Relaxed structures: CoPdNi

The amount of Mn in CoPdNi was varied, by putting it in place of one Ni atom in cells of 27 and 12 atoms. In each cell the atoms and the lattice relaxed.

Mn substituting for Ni in CoPdNi (P3m1), 11.1% Mn, spin-polarized, relaxed in PBEsol (VASP):
{"group": "R3m", "cell": {"a": 7.782, "c": 18.655}, "sites": [["Co", "9b", 0.2203, 0.1102, 0.5611], ["Co", "9b", 0.2211, 0.4422, 0.5582], ["Co", "9b", 0.2212, 0.4425, 0.894], ["Mn", "3a", 0, 0, 0.9962], ["Ni", "3a", 0, 0, 0.3282], ["Ni", "3a", 0, 0, 0.6619], ["Ni", "18c", 0.0005, 0.3335, 0.9951], ["Pd", "9b", 0.1103, 0.5551, 0.7791], ["Pd", "9b", 0.1109, 0.2218, 0.4443], ["Pd", "9b", 0.1111, 0.2222, 0.7776]]}

Mn substituting for Ni in CoPdNi (P3m1), 25% Mn, spin-polarized, relaxed in PBEsol (VASP):
{"group": "P3m1", "cell": {"a": 5.198, "c": 6.246}, "sites": [["Co", "1c", "2/3", "1/3", 0.6868], ["Co", "3d", 0.1687, 0.3374, 0.6754], ["Mn", "1a", 0, 0, 0.9891], ["Ni", "3d", 0.5002, 0.0004, 0.9861], ["Pd", "1b", "1/3", "2/3", 0.3304], ["Pd", "3d", 0.3347, 0.1673, 0.3364]]}
